Monoclinic In3GaAlAsSb4 from first principles

In3GaAlAsSb4 was derived from In4AlPSb4 (R3m; itself made from InSb by substitution) by replacing P by As, then replacing 25% of the In by Ga in an ordered pattern.

Method
Structure relaxed by r2SCAN in the program VASP. Relaxed separately: PBEsol (GPAW) and the machine-learned potential PET-OMat-S+D3(BJ).

Computing times, on virtual CPUs of a shared Intel Xeon server
Method | k-points | One run
r2SCAN (VASP) | 5×3×1 | not given
PBEsol (GPAW) | 5×3×1 | 4 min on 6 CPUs
HSE06 (VASP) | 3×2×1 | not given
PET-OMat-S+D3(BJ) | n/a | under 1 s on 1 CPU
One run is the wall time to compute the 20-atom cell from scratch, at fixed geometry with those k-points, plus any analysis of its bands, orbitals and charges, which differs between methods.

Structure
The crystal is monoclinic (Pm). Its primitive cell in POSCAR format:
In3GaAlAsSb4
1.0
2.2429 -3.8848 0
-6.6821 -3.8579 -0.0048
2.2176 1.2803 -18.2079
Al As In Ga Sb
2 2 6 2 8
Direct
0 0.4075 0.2088
0.5 0.9011 0.2139
0 0.4622 0.3438
0.5 0.9355 0.3488
0 0.9993 0.0128
0.5 0.5069 0.0061
0.5 0.2953 0.3838
0.5 0.699 0.594
0 0.1974 0.5943
0.5 0.1011 0.8031
0 0.7943 0.3871
0 0.6021 0.7988
0.5 0.5558 0.1613
0 0.0542 0.1684
0 0.8437 0.5347
0.5 0.3453 0.5385
0.5 0.7401 0.7497
0 0.2609 0.7494
0.5 0.149 0.9569
0 0.6492 0.9456

Al has 1 As at 2.46 and 3 Sb at 2.70 to 2.72 Å.

Stability
At 0 K, PET-OMat-S+D3(BJ) finds a vibration that is very soft or unstable. Its r2SCAN energy of mixing from In4AlAsSb4 and Ga4AlAsSb4 in the R3m structure is +16 meV/atom.

Properties
Method | Formation energy (eV/atom) | Volume per atom (Å³)
r2SCAN | −0.247 | 31.51
PBEsol | −0.105 | 30.79
PET-OMat-S+D3(BJ) | −0.057 | 31.22

It has no band gap in r2SCAN.